Relaxed structures: WMoTe4

Biaxial strain was applied to WMoTe4 in the (001) plane. Positive strain is tensile. Indices refer to the conventional cell of the ordered crystal (Pmn21). The atoms and the rest of the lattice relaxed, so that the only stress is the imposed one.

WMoTe4 (Pmn21), -1% biaxial strain in the (001) plane, relaxed in PBE+D3(BJ) (VASP):
{"group": "Pmn2_1", "cell": {"a": 3.45, "b": 6.232, "c": 13.586}, "sites": [["Mo", "2a", 0, 0.0366, 0.0155], ["Te", "2a", 0, 0.2122, 0.4003], ["Te", "2a", 0, 0.2953, 0.8536], ["Te", "2a", 0, 0.6437, 0.1144], ["Te", "2a", 0, 0.8591, 0.6616], ["W", "2a", 0, 0.605, 0.4999]]}

WMoTe4 (Pmn21), -0.5% biaxial strain in the (001) plane, relaxed in PBE+D3(BJ) (VASP):
{"group": "Pmn2_1", "cell": {"a": 3.467, "b": 6.264, "c": 13.478}, "sites": [["Mo", "2a", 0, 0.0364, 0.0154], ["Te", "2a", 0, 0.2123, 0.4004], ["Te", "2a", 0, 0.2954, 0.8529], ["Te", "2a", 0, 0.6432, 0.1142], ["Te", "2a", 0, 0.8594, 0.6623], ["W", "2a", 0, 0.6054, 0.4999]]}

WMoTe4 (Pmn21), +0.5% biaxial strain in the (001) plane, relaxed in PBE+D3(BJ) (VASP):
{"group": "Pmn2_1", "cell": {"a": 3.502, "b": 6.327, "c": 13.312}, "sites": [["Mo", "2a", 0, 0.0363, 0.0153], ["Te", "2a", 0, 0.2121, 0.4008], ["Te", "2a", 0, 0.2961, 0.8522], ["Te", "2a", 0, 0.6428, 0.1138], ["Te", "2a", 0, 0.86, 0.6631], ["W", "2a", 0, 0.6055, 0.5001]]}

WMoTe4 (Pmn21), +1% biaxial strain in the (001) plane, relaxed in PBE+D3(BJ) (VASP) (doubtful: the cells may differ in a second way, such as a distortion that only some of them made, so their differences needn't come from the stated change):
{"group": "Pmn2_1", "cell": {"a": 3.519, "b": 6.358, "c": 13.264}, "sites": [["Mo", "2a", 0, 0.07, 0.0151], ["Te", "2a", 0, 0.1785, 0.4017], ["Te", "2a", 0, 0.3282, 0.852], ["Te", "2a", 0, 0.6765, 0.1132], ["Te", "2a", 0, 0.8287, 0.6632], ["W", "2a", 0, 0.5721, 0.5002]]}

WMoTe4 (Pmn21), +1% biaxial strain in the (001) plane, other dimensions held, relaxed in PBE+D3(BJ) (VASP) (doubtful: the cells may differ in a second way, such as a distortion that only some of them made, so their differences needn't come from the stated change):
{"group": "Pmn2_1", "cell": {"a": 3.519, "b": 6.358, "c": 13.392}, "sites": [["Mo", "2a", 0, 0.0715, 0.0151], ["Te", "2a", 0, 0.1771, 0.4022], ["Te", "2a", 0, 0.3294, 0.8532], ["Te", "2a", 0, 0.6776, 0.1127], ["Te", "2a", 0, 0.8273, 0.6619], ["W", "2a", 0, 0.5709, 0.5002]]}
